Relaxed structures: NaFeSe2O8

In NaFeSe2O8, one O atom in 24 (site 3 of 3) was replaced by H, F or Cl. All runs used one cell of 36 atoms, in which the atoms and the lattice relaxed.

NaFeSe2O8 (C2/m), spin-polarized, relaxed in r2SCAN:
{"group": "C2/m", "cell": {"a": 8.244, "b": 5.466, "c": 7.113, "beta": 91.72}, "sites": [["Fe", "2c", 0, 0, 0.5], ["Na", "2a", 0, 0, 0], ["O", "4i", 0.2185, 0.5, 0.0719], ["O", "4i", 0.2358, 0, 0.5415], ["O", "8j", 0.0195, 0.2537, 0.293], ["Se", "4i", 0.1372, 0.5, 0.2742]]}

H substituting for O (site 3 of 3) in NaFeSe2O8 (C2/m), 1 in 24, spin-polarized, relaxed in r2SCAN:
36
Lattice="-8.1463 -0.0173 -0.045 3.8019 -2.8269 7.2411 -0.2543 5.5518 7.1748" pbc="T T T"
Na -8.048 0.043 0.033
O -2.25 0.031 0.419
Se -3.011 0.171 1.826
O 0.027 1.412 2.153
O -2.131 -0.078 3.189
Fe -0.158 -0.037 3.598
O -6.332 -0.044 3.766
O -2.232 2.81 3.904
O -4.299 1.247 4.875
O -0.361 -1.458 5.053
O -4.422 -1.444 5.058
Se -5.33 -0.046 5.079
O -0.401 1.312 5.14
Se -1.368 2.656 5.303
O -0.372 4.016 5.34
O 2.109 0.131 6.57
O -2.177 2.597 6.689
Na -4.42 2.096 7.092
Na -0.296 0.023 7.158
O -2.688 -0.024 7.773
O -6.487 2.822 7.789
H -4.337 4.678 9.067
O -0.067 -1.246 9.167
Se -3.35 -0.079 9.243
Se 0.828 2.794 9.212
O -0.124 1.433 9.3
O -0.16 4.13 9.276
O -4.311 1.289 9.429
O -2.313 -0.089 10.526
O 1.798 2.836 10.557
Fe -0.37 0.024 10.786
Fe -4.54 2.423 11.076
O -2.615 2.69 11.127
O -0.592 1.37 12.267
Se -1.548 2.728 12.406
O -2.227 2.758 13.867

H substituting for O (site 3 of 3) in NaFeSe2O8 (C2/m), 1 in 24, spin-polarized, relaxed in PBEsol:
36
Lattice="-8.1997 -0.0254 -0.0938 3.8667 -2.8113 7.3724 -0.2081 5.5518 7.2902" pbc="T T T"
Na -8.124 0.013 -0.012
O -2.266 -0.031 0.481
Se -3.002 0.161 1.907
O 0.066 1.401 2.204
O -2.086 -0.05 3.269
Fe -0.125 -0.032 3.648
O -6.366 -0.04 3.774
O -2.243 2.809 3.934
O -4.316 1.266 4.909
O -4.427 -1.448 5.067
O -0.355 -1.433 5.09
Se -5.353 -0.043 5.096
O -0.371 1.307 5.185
Se -1.364 2.65 5.34
O -0.358 4.031 5.384
O 2.139 0.125 6.65
O -2.168 2.592 6.74
Na -4.396 2.055 7.174
Na -0.257 0.017 7.263
O -2.641 0.009 7.905
O -6.432 2.843 7.91
O -0.003 -1.227 9.336
H -4.289 4.652 9.335
Se -3.296 -0.066 9.389
Se 0.924 2.807 9.388
O -0.083 4.149 9.448
O -0.035 1.431 9.459
O -4.282 1.305 9.58
O -2.241 -0.073 10.676
O 1.896 2.85 10.753
Fe -0.309 0.047 10.946
Fe -4.505 2.428 11.214
O -2.59 2.703 11.244
O -0.545 1.381 12.408
Se -1.519 2.746 12.541
O -2.215 2.776 14.005

F substituting for O (site 3 of 3) in NaFeSe2O8 (C2/m), 1 in 24, spin-polarized, relaxed in r2SCAN:
36
Lattice="-8.2691 0.0024 -0.0419 3.8658 -2.791 7.1544 -0.2706 5.5029 7.1052" pbc="T T T"
Na -8.143 0.03 -0.002
O -2.25 0 0.423
Se -2.946 0.186 1.844
O -4.009 1.417 1.938
O -8.23 1.413 2.069
O -2.113 -0.044 3.212
Fe -0.082 -0.022 3.575
O -6.416 -0.019 3.77
O -2.328 2.751 3.836
O -4.475 -1.388 5.009
O -0.371 -1.412 5.037
O -4.445 1.31 4.951
Se -5.432 -0.026 5.1
O -0.399 1.348 5.06
Se -1.391 2.677 5.196
O 2.089 0.019 6.568
O -2.16 2.644 6.607
Na -4.477 2.53 7.045
Na -0.321 0.079 7.09
O -2.669 -0.04 7.649
O -6.729 2.742 7.623
F -4.301 4.272 9.025
Se -3.375 -0.037 9.095
Se 0.798 2.741 9.093
O -4.329 1.335 9.239
O -0.173 1.389 9.217
O -0.175 4.091 9.194
O -2.358 -0.057 10.398
O 1.804 2.765 10.408
Fe -0.425 0.039 10.723
Fe -4.587 2.54 10.833
O -2.637 2.712 10.991
O -0.632 1.384 12.181
O 3.461 1.248 12.32
Se -1.604 2.741 12.288
O -2.3 2.745 13.738

F substituting for O (site 3 of 3) in NaFeSe2O8 (C2/m), 1 in 24, spin-polarized, relaxed in PBEsol:
36
Lattice="-8.3187 -0.0069 -0.0692 3.9088 -2.7932 7.2825 -0.2431 5.4913 7.2097" pbc="T T T"
Na -8.184 0.014 -0.017
O -2.223 0.032 0.451
Se -2.932 0.192 1.881
O -4.005 1.435 1.976
O -8.252 1.383 2.1
O -2.088 -0.048 3.259
Fe -0.071 -0.03 3.628
O -6.468 -0.029 3.798
O -2.347 2.749 3.877
O -4.457 1.305 4.979
O -4.501 -1.413 5.05
O -0.374 -1.405 5.079
Se -5.463 -0.034 5.131
O -0.399 1.321 5.116
Se -1.404 2.659 5.248
O 2.113 0.037 6.642
O -2.173 2.627 6.67
Na -4.485 2.467 7.137
Na -0.301 0.068 7.197
O -2.655 -0.036 7.799
O -6.725 2.718 7.753
F -4.27 4.258 9.139
Se -3.35 -0.052 9.262
Se 0.855 2.727 9.264
O -4.329 1.322 9.415
O -0.13 1.367 9.388
O -0.129 4.088 9.357
O -2.313 -0.073 10.568
O 1.874 2.756 10.59
Fe -0.392 0.03 10.889
Fe -4.587 2.502 11.007
O -2.647 2.686 11.14
O -0.609 1.358 12.34
Se -1.594 2.727 12.44
O 3.509 1.239 12.513
O -2.285 2.742 13.904

Cl substituting for O (site 3 of 3) in NaFeSe2O8 (C2/m), 1 in 24, spin-polarized, relaxed in r2SCAN:
36
Lattice="-8.3376 -0.0903 -0.064 3.8854 -2.7798 7.3218 -0.1953 5.5608 7.259" pbc="T T T"
O -2.066 0.235 0.429
Se -2.855 0.31 1.817
O -8.183 1.289 2.125
O -2.073 0.003 3.215
Fe -0.09 -0.036 3.663
O -6.492 -0.117 3.863
O -2.315 2.779 3.948
O -4.392 1.182 4.894
O -4.579 -1.502 5.129
O -0.426 -1.459 5.07
Se -5.453 -0.085 5.142
O -0.399 1.349 5.153
Se -1.38 2.689 5.307
O -0.381 4.042 5.307
O -6.141 0.133 6.588
O -2.167 2.623 6.71
Na -4.456 2.015 7.177
Na -0.313 0.187 7.257
Na -8.334 5.435 7.266
O -2.698 0.005 7.903
O -6.708 2.61 7.917
Cl -4.533 4.241 8.969
O 0.049 -1.16 9.248
Se -3.366 -0.112 9.368
Se 0.842 2.762 9.389
O -0.07 4.156 9.419
O -0.199 1.467 9.499
O -4.385 1.2 9.568
O -2.314 -0.131 10.64
O 1.811 2.764 10.731
Fe -0.384 0.051 10.961
Fe -4.613 2.479 11.114
O -2.654 2.712 11.209
O -0.646 1.387 12.409
Se -1.598 2.76 12.492
O -2.296 2.817 13.939

Cl substituting for O (site 3 of 3) in NaFeSe2O8 (C2/m), 1 in 24, spin-polarized, relaxed in PBEsol:
36
Lattice="-8.3672 -0.0941 -0.0873 3.9175 -2.7728 7.4258 -0.1739 5.5573 7.3539" pbc="T T T"
O -2.065 0.251 0.459
Se -2.858 0.305 1.859
O -8.204 1.278 2.151
O -2.047 -0.004 3.261
Fe -0.085 -0.034 3.701
O -6.526 -0.115 3.876
O -2.327 2.776 3.98
O -4.398 1.192 4.925
O -0.42 -1.444 5.097
O -4.593 -1.512 5.159
Se -5.476 -0.081 5.167
O -0.388 1.329 5.196
Se -1.382 2.678 5.348
O -0.371 4.046 5.355
O -6.164 0.142 6.624
O -2.162 2.61 6.766
Na -0.294 0.171 7.346
Na -4.437 1.989 7.254
Na -8.338 5.429 7.347
O -2.688 0.025 8.025
O -6.657 2.611 8.046
Cl -4.53 4.221 9.095
O 0.07 -1.143 9.397
Se -3.347 -0.103 9.507
Se 0.897 2.764 9.54
O -0.158 1.462 9.635
O -0.025 4.17 9.553
O -4.38 1.217 9.712
O -2.276 -0.123 10.782
O 1.861 2.766 10.906
Fe -0.356 0.053 11.095
Fe -4.609 2.473 11.253
O -2.662 2.706 11.34
O -0.619 1.377 12.535
Se -1.583 2.76 12.622
O -2.265 2.822 14.089
